Relaxed structures: HfZrVN3

Films of HfZrVN3 with (010) faces were cut to different thicknesses. Each has the bulk's composition, and bare surfaces. Indices refer to the conventional cell of the ordered crystal (Imm2). The in-plane lattice was held at the bulk's, and all atoms relaxed.

HfZrVN3 (Imm2), spin-polarized, relaxed in r2SCAN:
{"group": "Imm2", "cell": {"a": 3.195, "b": 4.469, "c": 9.408}, "sites": [["Hf", "2a", 0, 0, 0.9968], ["N", "2b", 0, 0.5, 0.3375], ["N", "2b", 0, 0.5, 0.6653], ["N", "2b", 0, 0.5, 0.9971], ["V", "2a", 0, 0, 0.3328], ["Zr", "2a", 0, 0, 0.6706]]}

The (010) surface of HfZrVN3 (Imm2), 4.4 Å film, spin-polarized, relaxed in r2SCAN:
12
Lattice="9.4096 0 0 0 3.194 0 0 0 15.2184" pbc="T T F"
N 6.233 0 6.324
Hf 4.687 1.597 6.534
Zr 7.847 1.597 6.512
N 0.049 0 6.607
N 3.129 0 6.583
V 1.58 1.597 6.714
V 6.285 0 8.504
N 4.754 1.597 8.612
N 7.834 1.597 8.635
Zr 3.142 0 8.707
Hf 9.392 0 8.685
N 1.528 1.597 8.895

The (010) surface of HfZrVN3 (Imm2), 4.4 Å film, spin-polarized, relaxed in PBEsol:
12
Lattice="9.3143 0 0 0 3.1182 0 0 0 15.2184" pbc="T T F"
N 6.167 0 6.265
N 3.026 0 6.506
Hf 4.61 1.559 6.501
Zr 7.772 1.559 6.531
N 0.109 0 6.618
V 1.601 1.559 6.819
V 6.258 0 8.399
N 4.766 1.559 8.6
Zr 3.115 0 8.687
Hf 9.267 0 8.717
N 7.684 1.559 8.712
N 1.51 1.559 8.953

The (010) surface of HfZrVN3 (Imm2), 6.7 Å film, spin-polarized, relaxed in r2SCAN:
18
Lattice="9.4096 0 0 0 3.194 0 0 0 17.4368" pbc="T T F"
N 6.243 0 6.439
N 0.011 0 6.475
N 3.184 0 6.458
V 1.562 1.597 6.567
Hf 4.682 1.597 6.615
Zr 7.864 1.597 6.585
Hf 0.057 0 8.718
Zr 3.04 0 8.718
V 6.298 0 8.718
N 1.512 1.597 8.718
N 4.756 1.597 8.718
N 7.817 1.597 8.718
Hf 4.682 1.597 10.822
V 1.562 1.597 10.87
Zr 7.864 1.597 10.851
N 0.011 0 10.961
N 3.184 0 10.979
N 6.243 0 10.997

The (010) surface of HfZrVN3 (Imm2), 6.7 Å film, spin-polarized, relaxed in PBEsol:
18
Lattice="9.3143 0 0 0 3.1182 0 0 0 17.4368" pbc="T T F"
N 3.042 0 6.445
N 6.172 0 6.415
N 0.113 0 6.479
Hf 4.628 1.559 6.621
Zr 7.783 1.559 6.6
V 1.554 1.559 6.798
Zr 3.079 0 8.718
V 6.237 0 8.718
Hf 9.304 0 8.718
N 1.51 1.559 8.718
N 4.742 1.559 8.718
N 7.717 1.559 8.718
V 1.554 1.559 10.639
Hf 4.628 1.559 10.816
Zr 7.783 1.559 10.837
N 0.113 0 10.958
N 3.042 0 10.991
N 6.172 0 11.022

The (010) surface of HfZrVN3 (Imm2), 8.9 Å film, spin-polarized, relaxed in r2SCAN:
24
Lattice="9.4096 0 0 0 3.194 0 0 0 19.6552" pbc="T T F"
N 6.24 0 6.387
N 0.029 0 6.518
N 3.168 0 6.509
Zr 7.869 1.597 6.547
V 1.556 1.597 6.622
Hf 4.682 1.597 6.586
V 6.296 0 8.641
N 7.829 1.597 8.639
Hf 0.048 0 8.747
N 4.751 1.597 8.652
Zr 3.063 0 8.761
N 1.517 1.597 8.773
N 6.222 0 10.882
Hf 4.752 1.597 10.908
Zr 7.768 1.597 10.894
N 0.046 0 11.004
N 3.124 0 11.017
V 1.592 1.597 11.014
V 6.261 0 13.033
Zr 3.164 0 13.108
Hf 9.387 0 13.069
N 4.734 1.597 13.137
N 7.873 1.597 13.146
N 1.535 1.597 13.268

The (010) surface of HfZrVN3 (Imm2), 8.9 Å film, spin-polarized, relaxed in PBEsol:
24
Lattice="9.3143 0 0 0 3.1182 0 0 0 19.6552" pbc="T T F"
N 6.177 0 6.429
N 0.124 0 6.52
N 3.04 0 6.478
Hf 4.605 1.559 6.59
Zr 7.816 1.559 6.56
V 1.569 1.559 6.799
V 6.264 0 8.663
N 4.726 1.559 8.663
N 7.716 1.559 8.669
Hf 0.003 0 8.757
Zr 3.041 0 8.751
N 1.49 1.559 8.843
N 6.147 0 10.812
Hf 4.66 1.559 10.899
Zr 7.698 1.559 10.905
N 0.069 0 10.993
N 3.059 0 10.987
V 1.607 1.559 10.992
V 6.227 0 12.856
Zr 3.159 0 13.095
Hf 9.262 0 13.066
N 4.782 1.559 13.135
N 1.52 1.559 13.227
N 7.697 1.559 13.177
